Relaxed structures: Ta2AsP

In Ta2AsP, every Ta atom was replaced by Nb or Mo. Each began in the structure of Ta2AsP, and the atoms and the lattice relaxed within its symmetry.

Nb2AsP (P-6m2), relaxed in PBE (GPAW):
{"group": "P-6m2", "cell": {"a": 3.372, "c": 6.835}, "sites": [["As", "1b", 0, 0, 0.5], ["Nb", "2i", "2/3", "1/3", 0.2399], ["P", "1a", 0, 0, 0]]}

Nb2AsP (P-6m2), relaxed in r2SCAN (our DFT code):
{"group": "P-6m2", "cell": {"a": 3.377, "c": 6.798}, "sites": [["As", "1b", 0, 0, 0.5], ["Nb", "2i", "2/3", "1/3", 0.2406], ["P", "1a", 0, 0, 0]]}

Mo2AsP (P-6m2), relaxed in PBE (GPAW):
{"group": "P-6m2", "cell": {"a": 3.292, "c": 6.575}, "sites": [["As", "1b", 0, 0, 0.5], ["Mo", "2i", "2/3", "1/3", 0.2382], ["P", "1a", 0, 0, 0]]}

Mo2AsP (P-6m2), held on the lattice of Ta2AsP, relaxed in PBE (GPAW):
{"group": "P-6m2", "cell": {"a": 3.366, "c": 6.837}, "sites": [["As", "1b", 0, 0, 0.5], ["Mo", "2i", "2/3", "1/3", 0.2364], ["P", "1a", 0, 0, 0]]}
